Relaxed structures: NbV3O8

In NbV3O8, every O atom was replaced by S or Se. Each began in the structure of NbV3O8, and the atoms and the lattice relaxed within its symmetry.

NbV3S8 (C2/m), spin-polarized, relaxed in r2SCAN (doubtful):
{"group": "C2/m", "cell": {"a": 10.526, "b": 6.673, "c": 6.022, "beta": 90.19}, "sites": [["Nb", "2d", 0, 0.5, 0.5], ["S", "4i", 0.114, 0.5, 0.8577], ["S", "4i", 0.1141, 0, 0.8526], ["S", "8j", 0.1384, 0.2453, 0.3497], ["V", "2c", 0, 0, 0.5], ["V", "4e", 0.25, 0.25, 0]]}
